Relaxed structures: LiSrP

In LiSrP, every P atom was replaced by As, Sb or Bi. Each began in the structure of LiSrP, and the atoms and the lattice relaxed within its symmetry.

LiSrP (P4/nmm), relaxed in PBEsol (VASP):
{"group": "P4/nmm", "origin": 2, "cell": {"a": 4.323, "c": 6.788}, "sites": [["Li", "2a", 0.25, 0.75, 0], ["P", "2c", 0.25, 0.25, 0.2171], ["Sr", "2c", 0.25, 0.25, 0.6773]]}

LiSrP (P4/nmm), relaxed in SOGGA (VASP):
{"group": "P4/nmm", "origin": 2, "cell": {"a": 4.315, "c": 6.754}, "sites": [["Li", "2a", 0.25, 0.75, 0], ["P", "2c", 0.25, 0.25, 0.2163], ["Sr", "2c", 0.25, 0.25, 0.6778]]}

LiSrP (P4/nmm), relaxed in LDA (SIESTA):
{"group": "P4/nmm", "origin": 2, "cell": {"a": 4.29, "c": 6.722}, "sites": [["Li", "2a", 0.25, 0.75, 0], ["P", "2c", 0.25, 0.25, 0.2167], ["Sr", "2c", 0.25, 0.25, 0.6786]]}

LiSrAs (P4/nmm), relaxed in PBEsol (VASP):
{"group": "P4/nmm", "origin": 2, "cell": {"a": 4.431, "c": 6.961}, "sites": [["As", "2c", 0.25, 0.25, 0.2192], ["Li", "2a", 0.25, 0.75, 0], ["Sr", "2c", 0.25, 0.25, 0.6773]]}

LiSrAs (P4/nmm), relaxed in SOGGA (VASP):
{"group": "P4/nmm", "origin": 2, "cell": {"a": 4.423, "c": 6.928}, "sites": [["As", "2c", 0.25, 0.25, 0.2184], ["Li", "2a", 0.25, 0.75, 0], ["Sr", "2c", 0.25, 0.25, 0.6779]]}

LiSrAs (P4/nmm), relaxed in LDA (SIESTA):
{"group": "P4/nmm", "origin": 2, "cell": {"a": 4.389, "c": 6.865}, "sites": [["As", "2c", 0.25, 0.25, 0.2188], ["Li", "2a", 0.25, 0.75, 0], ["Sr", "2c", 0.25, 0.25, 0.679]]}

LiSrSb (P4/nmm), relaxed in PBEsol (VASP):
{"group": "P4/nmm", "origin": 2, "cell": {"a": 4.703, "c": 7.328}, "sites": [["Li", "2a", 0.25, 0.75, 0], ["Sb", "2c", 0.25, 0.25, 0.2217], ["Sr", "2c", 0.25, 0.25, 0.6804]]}

LiSrSb (P4/nmm), relaxed in SOGGA (VASP):
{"group": "P4/nmm", "origin": 2, "cell": {"a": 4.695, "c": 7.288}, "sites": [["Li", "2a", 0.25, 0.75, 0], ["Sb", "2c", 0.25, 0.25, 0.2208], ["Sr", "2c", 0.25, 0.25, 0.6812]]}

LiSrSb (P4/nmm), relaxed in LDA (SIESTA):
{"group": "P4/nmm", "origin": 2, "cell": {"a": 4.657, "c": 7.2}, "sites": [["Li", "2a", 0.25, 0.75, 0], ["Sb", "2c", 0.25, 0.25, 0.222], ["Sr", "2c", 0.25, 0.25, 0.6831]]}

LiSrBi (P4/nmm), relaxed in SOGGA (VASP):
{"group": "P4/nmm", "origin": 2, "cell": {"a": 4.777, "c": 7.431}, "sites": [["Bi", "2c", 0.25, 0.25, 0.2231], ["Li", "2a", 0.25, 0.75, 0], ["Sr", "2c", 0.25, 0.25, 0.6813]]}

LiSrBi (P4/nmm), relaxed in LDA (SIESTA):
{"group": "P4/nmm", "origin": 2, "cell": {"a": 4.737, "c": 7.341}, "sites": [["Bi", "2c", 0.25, 0.25, 0.2249], ["Li", "2a", 0.25, 0.75, 0], ["Sr", "2c", 0.25, 0.25, 0.6833]]}

LiSrAs (P4/nmm), held on the lattice of LiSrP, relaxed in r2SCAN (VASP):
{"group": "P4/nmm", "origin": 2, "cell": {"a": 4.372, "c": 6.821}, "sites": [["As", "2c", 0.25, 0.25, 0.2166], ["Li", "2a", 0.25, 0.75, 0], ["Sr", "2c", 0.25, 0.25, 0.6789]]}

LiSrAs (P4/nmm), held on the lattice of LiSrP, relaxed in PBEsol (VASP):
{"group": "P4/nmm", "origin": 2, "cell": {"a": 4.323, "c": 6.788}, "sites": [["As", "2c", 0.25, 0.25, 0.2175], ["Li", "2a", 0.25, 0.75, 0], ["Sr", "2c", 0.25, 0.25, 0.6775]]}

LiSrAs (P4/nmm), held on the lattice of LiSrP, relaxed in SOGGA (VASP):
{"group": "P4/nmm", "origin": 2, "cell": {"a": 4.315, "c": 6.754}, "sites": [["As", "2c", 0.25, 0.25, 0.2168], ["Li", "2a", 0.25, 0.75, 0], ["Sr", "2c", 0.25, 0.25, 0.6779]]}

LiSrAs (P4/nmm), held on the lattice of LiSrP, relaxed in LDA (SIESTA):
{"group": "P4/nmm", "origin": 2, "cell": {"a": 4.29, "c": 6.722}, "sites": [["As", "2c", 0.25, 0.25, 0.2173], ["Li", "2a", 0.25, 0.75, 0], ["Sr", "2c", 0.25, 0.25, 0.6785]]}
